Relaxed structures: TiRu

In TiRu, one Ti atom in 16 was replaced by Sc, Zr or W. All runs used one cell of 32 atoms, in which the atoms and the lattice relaxed.

Sc substituting for Ti in TiRu (Pm-3m), 1 in 16, relaxed in r2SCAN (VASP):
{"group": "Fm-3m", "cell": {"a": 12.313}, "sites": [["Ru", "32f", 0.1245, 0.1245, 0.3755], ["Ru", "32f", 0.127, 0.127, 0.127], ["Sc", "4a", 0, 0, 0], ["Ti", "4b", 0, 0, 0.5], ["Ti", "8c", 0.25, 0.25, 0.25], ["Ti", "24d", 0, 0.25, 0.25], ["Ti", "24e", 0, 0, 0.2506]]}

Sc substituting for Ti in TiRu (Pm-3m), 1 in 16, relaxed in PBE (Quantum ESPRESSO):
{"group": "Fm-3m", "cell": {"a": 12.361}, "sites": [["Ru", "32f", 0.1245, 0.1245, 0.3755], ["Ru", "32f", 0.127, 0.127, 0.127], ["Sc", "4a", 0, 0, 0], ["Ti", "4b", 0, 0, 0.5], ["Ti", "8c", 0.25, 0.25, 0.25], ["Ti", "24d", 0, 0.25, 0.25], ["Ti", "24e", 0, 0, 0.2507]]}

Zr substituting for Ti in TiRu (Pm-3m), 1 in 16, relaxed in r2SCAN (VASP):
{"group": "Fm-3m", "cell": {"a": 12.333}, "sites": [["Ru", "32f", 0.1247, 0.1247, 0.3753], ["Ru", "32f", 0.1271, 0.1271, 0.1271], ["Ti", "4b", 0, 0, 0.5], ["Ti", "8c", 0.25, 0.25, 0.25], ["Ti", "24d", 0, 0.25, 0.25], ["Ti", "24e", 0, 0, 0.2526], ["Zr", "4a", 0, 0, 0]]}

Zr substituting for Ti in TiRu (Pm-3m), 1 in 16, relaxed in PBE (Quantum ESPRESSO):
{"group": "Fm-3m", "cell": {"a": 12.383}, "sites": [["Ru", "32f", 0.1247, 0.1247, 0.3753], ["Ru", "32f", 0.1271, 0.1271, 0.1271], ["Ti", "4b", 0, 0, 0.5], ["Ti", "8c", 0.25, 0.25, 0.25], ["Ti", "24d", 0, 0.25, 0.25], ["Ti", "24e", 0, 0, 0.2526], ["Zr", "4a", 0, 0, 0]]}

W substituting for Ti in TiRu (Pm-3m), 1 in 16, relaxed in r2SCAN (VASP):
{"group": "Fm-3m", "cell": {"a": 12.284}, "sites": [["Ru", "32f", 0.1246, 0.1246, 0.1246], ["Ru", "32f", 0.1253, 0.1253, 0.3747], ["Ti", "4b", 0, 0, 0.5], ["Ti", "8c", 0.25, 0.25, 0.25], ["Ti", "24d", 0, 0.25, 0.25], ["Ti", "24e", 0, 0, 0.2512], ["W", "4a", 0, 0, 0]]}

W substituting for Ti in TiRu (Pm-3m), 1 in 16, relaxed in PBE (Quantum ESPRESSO):
{"group": "Fm-3m", "cell": {"a": 12.335}, "sites": [["Ru", "32f", 0.1247, 0.1247, 0.1247], ["Ru", "32f", 0.1253, 0.1253, 0.3747], ["Ti", "4b", 0, 0, 0.5], ["Ti", "8c", 0.25, 0.25, 0.25], ["Ti", "24d", 0, 0.25, 0.25], ["Ti", "24e", 0, 0, 0.251], ["W", "4a", 0, 0, 0]]}
